Relaxed structures: RbAsF6

Films of RbAsF6 with (11-20) faces were cut to different thicknesses. Each has the bulk's composition, and bare surfaces. The in-plane lattice was held at the bulk's, and all atoms relaxed.

RbAsF6 (R-3), relaxed in PBE (VASP):
{"group": "R-3", "cell": {"a": 7.754, "c": 7.719}, "sites": [["As", "3a", 0, 0, 0], ["F", "18f", 0.0852, 0.8719, 0.1344], ["Rb", "3b", 0, 0, 0.5]]}

The (11-20) surface of RbAsF6 (R-3), 3.9 Å film, relaxed in PBE (VASP):
8
Lattice="5.1636 0.0051 0 -1.3238 6.6912 0 0 0 15.6504" pbc="T T F"
F 3.482 2.626 6.57
F 0.396 4.049 6.59
Rb 2.582 0.003 7.825
As -0.662 3.346 7.825
F 3.527 4.855 7.798
F 0.313 1.841 7.853
F 3.444 2.648 9.06
F 0.357 4.071 9.08

The (11-20) surface of RbAsF6 (R-3), 7.8 Å film, relaxed in PBE (VASP):
16
Lattice="5.1636 0.0051 0 -1.3238 6.6912 0 0 0 19.5416" pbc="T T F"
F 3.448 2.702 6.461
F 0.492 3.958 6.528
As -0.662 3.35 7.711
F 3.663 4.93 7.672
F 0.176 1.775 7.797
Rb 2.589 0.003 7.989
F 3.354 2.774 8.954
F 0.383 3.976 9.021
F 2.794 6.066 10.521
F 1.148 0.577 10.587
Rb 1.913 3.348 11.553
F 4.326 1.575 11.745
As 3.84 6.692 11.831
F -0.485 5.112 11.87
F 2.686 6.084 13.014
F 1.053 0.649 13.081

The (11-20) surface of RbAsF6 (R-3), 11.7 Å film, relaxed in PBE (VASP):
24
Lattice="5.1636 0.0051 0 -1.3238 6.6912 0 0 0 23.4327" pbc="T T F"
F 3.483 2.675 6.445
F 0.524 3.924 6.545
F 3.67 4.931 7.607
As 4.5 3.354 7.715
Rb 2.588 0.004 7.884
F 0.168 1.772 7.851
F 3.316 2.804 8.931
F 0.349 4.001 9.033
F 2.815 6.09 10.399
F 1.239 0.506 10.548
F 4.417 1.611 11.587
As 0 0 11.716
Rb 1.92 3.348 11.716
F -0.577 5.085 11.845
F 2.601 6.19 12.885
F 1.025 0.607 13.034
F 3.49 2.695 14.4
F 0.524 3.892 14.501
Rb 1.252 6.693 15.549
F 3.672 4.924 15.582
As -0.66 3.342 15.718
F 0.17 1.765 15.826
F 3.316 2.772 16.888
F 0.357 4.021 16.988
